ZrCrSi (Pnma)

The starting structure is Materials Project mp-1102132.

VASP relaxed the atoms and the lattice in PBE, with PBE PAW potentials (Si, Cr_pv, Zr_sv), a 520 eV cutoff, Gaussian smearing of 0.1 eV and 4×8×4 k-points along the computed cell's own vectors. The spins are collinear and spin–orbit coupling is left out, so no moment has an orbital part. An atom's moment is the part within a sphere round it, so the atoms' moments needn't add up to the cell's.

Computing times, on virtual CPUs of a shared server
Method | k-points | Work | Runs | Total CPU time
PBE (VASP) | 4×8×4 | 1 cell of 12 atoms, relaxed | 6 | 5.3 h
A total includes any relaxation, mostly from another method's geometry, and further runs for band edges, spin states, other properties or references, whose cells and meshes can differ.

The PBE formation energy is against the pure elements, each relaxed by the same method, and has no fitted corrections. In a test on known compounds, such values lay typically 0.05 eV per atom from measured enthalpies, and over 0.18 in one case of ten. It doesn't show whether the crystal is stable against other compounds.

The crystal is orthorhombic (Pnma). Its 12-atom cell in JSON:
{"lattice_angstrom": [[6.7601, 0.0, 0.0], [0.0, 3.4967, 0.0], [0.0, 0.0, 7.9096]], "species": ["Si", "Si", "Si", "Si", "Cr", "Cr", "Cr", "Cr", "Zr", "Zr", "Zr", "Zr"], "fractional": [[0.2596, 0.25, 0.6339], [0.7596, 0.25, 0.8661], [0.7404, 0.75, 0.3661], [0.2404, 0.75, 0.1339], [0.1202, 0.25, 0.9435], [0.6202, 0.25, 0.5565], [0.8798, 0.75, 0.0565], [0.3798, 0.75, 0.4435], [0.042, 0.25, 0.3307], [0.542, 0.25, 0.1693], [0.958, 0.75, 0.6693], [0.458, 0.75, 0.8307]]}

Spin moments in μB, in the same order of atoms:
PBE: 0.00 0.00 0.00 0.00 0.00 0.00 0.00 0.00 0.00 0.00 0.00 0.00

Property | Method and value
Net spin moment of the 12-atom cell | PBE gives 0.00 μB
Formation energy | PBE gives −0.604 eV/atom
Volume | PBE gives 15.58 Å³ per atom

In PBE the state given has no atom with a moment of 0.1 μB or more, and no gap or one of under 0.1 eV. Its spins started with sizes of 3 μB on Cr. The crystal was first relaxed from a start with parallel spins, and two other patterns of signs were then tried at that geometry. Both ended with much the same moments as the first. An order that wasn't tried may lie lower. The relaxation kept the symmetry of the atoms and their starting spins. Any distortions of under 0.02 Å were then averaged out.